Relaxed structures: HfSnO4

In HfSnO4, every Hf atom was replaced by Si or Zr. Each began in the structure of HfSnO4, and the atoms and the lattice relaxed within its symmetry.

HfSnO4 (P21/c), relaxed in TM (VASP):
{"group": "P2_1/c", "cell": {"a": 5.795, "b": 4.803, "c": 5.779, "beta": 112.15}, "sites": [["Hf", "2d", 0.5, 0, 0.5], ["O", "4e", 0.1535, 0.6977, 0.8491], ["O", "4e", 0.3477, 0.1927, 0.1524], ["Sn", "2a", 0, 0, 0]]}

SiSnO4 (P21/c), relaxed in TM (VASP):
{"group": "P2_1/c", "cell": {"a": 5.276, "b": 4.558, "c": 5.285, "beta": 111.2}, "sites": [["O", "4e", 0.1758, 0.6543, 0.8859], ["O", "4e", 0.375, 0.2133, 0.1833], ["Si", "2d", 0.5, 0, 0.5], ["Sn", "2a", 0, 0, 0]]}

ZrSnO4 (P21/c), relaxed in TM (VASP):
{"group": "P2_1/c", "cell": {"a": 5.834, "b": 4.826, "c": 5.809, "beta": 111.83}, "sites": [["O", "4e", 0.1515, 0.6999, 0.8458], ["O", "4e", 0.345, 0.1891, 0.1492], ["Sn", "2a", 0, 0, 0], ["Zr", "2d", 0.5, 0, 0.5]]}
